Zn3PbSe4 (Pm-3m)

Zn3PbSe4 was built from PbSe (Fm-3m) by replacing 75% of the Pb by Zn in an ordered pattern.

Method
VASP relaxed the cell in r2SCAN, with PBE PAW potentials (Zn, Se, Pb_d), a 450 eV cutoff, Gaussian smearing of 0.1 eV. That geometry also served for optB88-vdW (VASP). A copy was also relaxed with PBEsol (GPAW) and the machine-learned potential MACE-MPA-0.

Computing times, on virtual CPUs of a shared Intel Xeon server
Method | k-points | One run
r2SCAN (VASP) | 6×6×6 | not given
PBEsol (GPAW) | 6×6×6 | 87 s on 2 CPUs
optB88-vdW (VASP) | 6×6×6 | not given
HSE06 (VASP) | 3×3×3 | not given
MACE-MPA-0 | n/a | under 1 s on 1 CPU
One run is the wall time to compute the 8-atom cell from scratch, at fixed geometry with those k-points, plus any analysis of its bands, orbitals and charges, which differs between methods.

A machine-learned potential finds that this structure, once disturbed, distorts and gains at least 204 meV per atom. Optical values are for the mean permittivity over polarisations, from direct transitions, broadened by 0.1 eV or more, and lack excitons, local fields and phonons. They have a k-mesh of their own (10×10×10), which can leave them a few per cent off. Free electrons have Gaussian fillings of 0.2 eV here, and an assumed damping of 0.1 eV. In tests on known metals, the reflectance of orange or red light was typically 5 points off, but up to 30 in coloured ones such as copper and gold. In tests on known crystals, the index and extinction at 193 nm were typically 0.1 off, and at times 0.6. The density of states is a broadened average over interpolated bands, and can be 20% or more from the value at the Fermi level itself.

Structure
data_Zn3PbSe4
_symmetry_space_group_name_H-M 'Pm-3m'
_symmetry_Int_Tables_number 221
_cell_length_a 5.571
_cell_length_b 5.571
_cell_length_c 5.571
_cell_angle_alpha 90
_cell_angle_beta 90
_cell_angle_gamma 90
loop_
_atom_site_label
_atom_site_fract_x
_atom_site_fract_y
_atom_site_fract_z
Se1 0 0.5 0.5
Se2 0 0 0
Zn1 0 0 0.5
Pb1 0.5 0.5 0.5

Properties
Property | r2SCAN | PBEsol | MACE-MPA-0 | optB88-vdW
Formation energy (eV/atom) | −0.422 | −0.324 | −0.335 | n/a
Volume per atom (Å³) | 21.62 | 20.95 | 22.23 | n/a
Reflectance at 589 nm (%) | 47.4 | 51.5 | n/a | 50.9
Refractive index at 589 nm | 4.35 | 3.51 | n/a | 3.40
Extinction coefficient at 193 nm | 1.93 | 1.86 | n/a | 1.83
Bulk modulus (GPa) | n/a | n/a | 63 | n/a
Density of states within 0.4 eV of E_F (states/eV per atom) | 0.16 | 0.17 | n/a | 0.18

It has no band gap in r2SCAN.

Stability
At 0 K, PBEsol finds it unstable, with imaginary vibration at the zone centre (down to 46i cm⁻¹).